Computed properties of Rb2CaThS4 (P2/m)

The starting structure is a calculated one from the Alexandria database (agm004827296).

The geometry is from r2SCAN (our DFT code, 500 eV cutoff) under symmetry constraints. Single-point runs followed with the hybrid HSE06 (our DFT code). Values from PBEsol (our DFT code) follow a separate relaxation.

Computing times, on virtual CPUs of a shared AMD EPYC server
Method | k-points | One run
r2SCAN (our DFT code) | 4×6×3 | 44 s on 1 CPU
PBEsol (our DFT code) | 4×6×3 | 26 s on 1 CPU
r2SCAN+rVV10 (our DFT code) | 4×6×3 | 24 s on 1 CPU
LMBJ (VASP) | 4×6×3 | not given
HSE06 (our DFT code) | 2×3×2 | 34 s on 1 CPU
DD-r2SCANH+SOC (our DFT code) | 2×3×2 | 2.4 min on 2 CPUs
One run is the wall time to compute the 8-atom cell from scratch, at fixed geometry with those k-points, plus any analysis of its bands, orbitals and charges, which differs between methods. One run of DD-r2SCANH+SOC (our DFT code) leaves out the run for its permittivity.

Spin-orbit coupling is left out of the properties listed below, though the crystal holds Th. The formation energy's elemental references include the S8 molecule.

The crystal is monoclinic (P2/m). Its primitive cell in JSON:
{"lattice_angstrom": [[7.2189, 0.0, 0.0044], [0.0, 4.233, 0.0], [-2.435, 0.0, 7.6497]], "species": ["S", "S", "S", "S", "Ca", "Rb", "Rb", "Th"], "fractional": [[0.2427, 0.0, 0.6943], [0.7573, 0.0, 0.3057], [0.2755, 0.5, 0.3031], [0.7245, 0.5, 0.6969], [0.0, 0.5, 0.5], [0.0, 0.0, 0.0], [0.5, 0.5, 0.0], [0.5, 0.0, 0.5]]}

Property | Method and value
Band gap (eV) | r2SCAN gives 2.72, HSE06 gives 3.21, PBEsol gives 2.24
Formation energy (eV/atom) | r2SCAN gives −2.096, PBEsol gives −1.829
Volume per atom (Å³) | r2SCAN gives 29.23, PBEsol gives 28.21
Mean static permittivity | r2SCAN gives 10.2, PBEsol gives 10.8
Bulk modulus (GPa) | PBEsol gives 41

In r2SCAN the gap is indirect; the valence edge is mainly S p; the conduction edge is mainly Th d. The hybrid DD-r2SCANH+SOC in our DFT code disagrees on the band gap, giving 4.12 eV.

At 0 K, r2SCAN finds no imaginary vibration at the zone centre.